Relaxed structures: TiB2

Hydrostatic pressure was applied to TiB2. The atoms and the lattice relaxed at each pressure.

TiB2 (P6/mmm), at 1.5 GPa, relaxed in PBEsol (our DFT code):
{"group": "P6/mmm", "cell": {"a": 3.012, "c": 3.177}, "sites": [["B", "2d", "1/3", "2/3", 0.5], ["Ti", "1a", 0, 0, 0]]}

TiB2 (P6/mmm), at 1.5 GPa, relaxed in PBE (VASP):
{"group": "P6/mmm", "cell": {"a": 3.028, "c": 3.218}, "sites": [["B", "2d", "1/3", "2/3", 0.5], ["Ti", "1a", 0, 0, 0]]}

TiB2 (P6/mmm), at 1.5 GPa, relaxed in r2SCAN (our DFT code):
{"group": "P6/mmm", "cell": {"a": 3.02, "c": 3.215}, "sites": [["B", "2d", "1/3", "2/3", 0.5], ["Ti", "1a", 0, 0, 0]]}

TiB2 (P6/mmm), at 3 GPa, relaxed in PBEsol (our DFT code):
{"group": "P6/mmm", "cell": {"a": 3.008, "c": 3.17}, "sites": [["B", "2d", "1/3", "2/3", 0.5], ["Ti", "1a", 0, 0, 0]]}

TiB2 (P6/mmm), at 3 GPa, relaxed in PBE (VASP):
{"group": "P6/mmm", "cell": {"a": 3.023, "c": 3.21}, "sites": [["B", "2d", "1/3", "2/3", 0.5], ["Ti", "1a", 0, 0, 0]]}

TiB2 (P6/mmm), at 3 GPa, relaxed in r2SCAN (our DFT code):
{"group": "P6/mmm", "cell": {"a": 3.015, "c": 3.207}, "sites": [["B", "2d", "1/3", "2/3", 0.5], ["Ti", "1a", 0, 0, 0]]}

TiB2 (P6/mmm), at 4.5 GPa, relaxed in PBEsol (our DFT code):
{"group": "P6/mmm", "cell": {"a": 3.003, "c": 3.163}, "sites": [["B", "2d", "1/3", "2/3", 0.5], ["Ti", "1a", 0, 0, 0]]}

TiB2 (P6/mmm), at 4.5 GPa, relaxed in PBE (VASP):
{"group": "P6/mmm", "cell": {"a": 3.018, "c": 3.203}, "sites": [["B", "2d", "1/3", "2/3", 0.5], ["Ti", "1a", 0, 0, 0]]}

TiB2 (P6/mmm), at 4.5 GPa, relaxed in r2SCAN (our DFT code):
{"group": "P6/mmm", "cell": {"a": 3.01, "c": 3.2}, "sites": [["B", "2d", "1/3", "2/3", 0.5], ["Ti", "1a", 0, 0, 0]]}
